Relaxed structures: PbSiC2

Superlattices of PbSiC2 and PbGeC2 were built with (0001) interfaces. Each has n planes of Si and then n of Ge, and n was varied. Indices refer to the conventional cell of the ordered crystal (P63mc). Each stands free: its atoms and lattice relaxed, so the two kinds of layer share one in-plane lattice. The two pure crystals are given unstrained, in the same structure.

Pb2SiGeC4 (P3m1), 2 + 2 superlattice, relaxed in PBE (Quantum ESPRESSO):
{"group": "P3m1", "cell": {"a": 3.454, "c": 23.013}, "sites": [["C", "1a", 0, 0, 0.2393], ["C", "1a", 0, 0, 0.4932], ["C", "1a", 0, 0, 0.7461], ["C", "1a", 0, 0, 0.9923], ["C", "1b", "1/3", "2/3", 0.3811], ["C", "1b", "1/3", "2/3", 0.8876], ["C", "1c", "2/3", "1/3", 0.1346], ["C", "1c", "2/3", "1/3", 0.6341], ["Ge", "1b", "1/3", "2/3", 0.4664], ["Ge", "1c", "2/3", "1/3", 0.7194], ["Pb", "1a", 0, 0, 0.0934], ["Pb", "1a", 0, 0, 0.3404], ["Pb", "1a", 0, 0, 0.5935], ["Pb", "1a", 0, 0, 0.8465], ["Si", "1b", "1/3", "2/3", 0.9685], ["Si", "1c", "2/3", "1/3", 0.2155]]}
